Relaxed structures: ZnTe

A uniaxial stress strained ZnTe along [001]. Positive strain is tensile. The atoms and the rest of the lattice relaxed, so that the only stress is the imposed one.

ZnTe (F-43m), -1.6% uniaxial strain along [001], relaxed in PBE (VASP):
{"group": "I-4m2", "cell": {"a": 4.395, "c": 6.082}, "sites": [["Te", "2c", 0, 0.5, 0.25], ["Zn", "2a", 0, 0, 0]]}

ZnTe (F-43m), -0.8% uniaxial strain along [001], relaxed in PBE (VASP):
{"group": "I-4m2", "cell": {"a": 4.382, "c": 6.131}, "sites": [["Te", "2c", 0, 0.5, 0.25], ["Zn", "2a", 0, 0, 0]]}

ZnTe (F-43m), +0.8% uniaxial strain along [001], relaxed in PBE (VASP):
{"group": "I-4m2", "cell": {"a": 4.358, "c": 6.23}, "sites": [["Te", "2d", 0, 0.5, 0.75], ["Zn", "2b", 0, 0, 0.5]]}

ZnTe (F-43m), +1.6% uniaxial strain along [001], relaxed in PBE (VASP):
{"group": "I-4m2", "cell": {"a": 4.346, "c": 6.279}, "sites": [["Te", "2c", 0, 0.5, 0.25], ["Zn", "2a", 0, 0, 0]]}

ZnTe (F-43m), +1.6% uniaxial strain along [001], other dimensions held, relaxed in PBE (VASP):
{"group": "I-4m2", "cell": {"a": 4.37, "c": 6.279}, "sites": [["Te", "2c", 0, 0.5, 0.25], ["Zn", "2a", 0, 0, 0]]}
